Crystal record: IrIn2O6 (Pnnm)

The starting structure is a calculated one from the Alexandria database (agm005648368).

The geometry is from r2SCAN (our DFT code, 500 eV cutoff) under symmetry constraints. Single-point runs followed with the hybrid HSE06 (our DFT code) and the hybrid HISS+SOC (our DFT code). Values from PBEsol (our DFT code) follow a separate relaxation.

Computing times, on virtual CPUs of a shared AMD EPYC server
Method | k-points | One run
r2SCAN (our DFT code) | 7×6×4 | 91 s on 1 CPU
r2SCAN (VASP) | 7×6×4 | not given
PBEsol (our DFT code) | 7×6×4 | 62 s on 1 CPU
r2SCAN+D3(BJ)-ATM (our DFT code) | 7×6×4 | 81 s on 1 CPU
HSE06 (our DFT code) | 7×6×4 | 66 s on 8 CPUs
HISS+SOC (our DFT code) | 7×6×4 | 8 min on 16 CPUs
One run is the wall time to compute the 18-atom cell from scratch, at fixed geometry with those k-points, plus any analysis of its bands, orbitals and charges, which differs between methods.

HSE06 tends to make a metal's bands too wide and its moments too large, so a GGA is often nearer to measurement. HISS+SOC tends to make a metal's bands too wide and its moments too large, so a GGA is often nearer to measurement. HISS is a doubly range-separated hybrid on PBE, with exact exchange only at middle range. The density of states is a broadened average over interpolated bands, and can be 20% or more from the value at the Fermi level itself.

The crystal is orthorhombic (Pnnm). Its primitive cell in POSCAR format:
IrIn2O6
1.0
4.9756 0 0
0 5.4721 0
0 0 8.7041
O In Ir
12 4 2
Direct
0.1958 0.1911 0
0.8042 0.8089 0
0.6958 0.3089 0.5
0.3042 0.6911 0.5
0.2124 0.6528 0.1553
0.7876 0.3472 0.8447
0.7876 0.3472 0.1553
0.2124 0.6528 0.8447
0.7124 0.8472 0.3447
0.2876 0.1528 0.6553
0.2876 0.1528 0.3447
0.7124 0.8472 0.6553
0 0 0.1935
0 0 0.8065
0.5 0.5 0.3065
0.5 0.5 0.6935
0 0.5 0
0.5 0 0.5

Formation energy (eV/atom): r2SCAN gives −1.233, PBEsol gives −1.134
Volume per atom (Å³): r2SCAN gives 13.17, PBEsol gives 13.20
Bulk modulus (GPa): PBEsol gives 103
Density of states within 0.4 eV of E_F (states/eV per atom): r2SCAN gives 0.53, HSE06 gives 0.20, PBEsol gives 0.56, HISS+SOC gives 0.21
Shear modulus (GPa): PBEsol gives 40
Debye temperature from elasticity (K): PBEsol gives 332
Highest phonon at Γ (cm⁻¹): PBEsol gives 706

It has no band gap in r2SCAN, and the states at the Fermi level are mainly O p and Ir d. It has none in HSE06 or HISS+SOC either.

At 0 K, PBEsol finds no imaginary vibration at the zone centre.